Relaxed structures: ScTaO2

Biaxial strain was applied to ScTaO2 in the (100) plane. Positive strain is tensile. Indices refer to the conventional cell of the ordered crystal (Pnnm). On the hexagonal axes of the simpler crystal in which Sc and Ta aren't told apart, (100) is of the type {10-10}. The atoms and the rest of the lattice relaxed, so that the only stress is the imposed one.

ScTaO2 (Pnnm), relaxed in PBEsol (Quantum ESPRESSO):
{"group": "Pnnm", "cell": {"a": 4.942, "b": 6.088, "c": 2.831}, "sites": [["O", "4g", 0.1663, 0.2502, 0.5], ["Sc", "2c", 0, 0.5, 0], ["Ta", "2a", 0, 0, 0]]}

ScTaO2 (Pnnm), -0.5% biaxial strain in the (100) plane, relaxed in PBEsol (Quantum ESPRESSO):
{"group": "Pnnm", "cell": {"a": 4.957, "b": 6.057, "c": 2.816}, "sites": [["O", "4g", 0.1671, 0.2503, 0.5], ["Sc", "2c", 0, 0.5, 0], ["Ta", "2a", 0, 0, 0]]}

ScTaO2 (Pnnm), +0.5% biaxial strain in the (100) plane, relaxed in PBEsol (Quantum ESPRESSO):
{"group": "Pnnm", "cell": {"a": 4.929, "b": 6.118, "c": 2.845}, "sites": [["O", "4g", 0.1657, 0.2501, 0.5], ["Sc", "2c", 0, 0.5, 0], ["Ta", "2a", 0, 0, 0]]}

ScTaO2 (Pnnm), +1% biaxial strain in the (100) plane, relaxed in PBEsol (Quantum ESPRESSO):
{"group": "Pnnm", "cell": {"a": 4.916, "b": 6.149, "c": 2.859}, "sites": [["O", "4g", 0.1651, 0.25, 0.5], ["Sc", "2c", 0, 0.5, 0], ["Ta", "2a", 0, 0, 0]]}

ScTaO2 (Pnnm), +1% biaxial strain in the (100) plane, other dimensions held, relaxed in PBEsol (Quantum ESPRESSO):
{"group": "Pnnm", "cell": {"a": 4.942, "b": 6.149, "c": 2.859}, "sites": [["O", "4g", 0.1654, 0.25, 0.5], ["Sc", "2c", 0, 0.5, 0], ["Ta", "2a", 0, 0, 0]]}
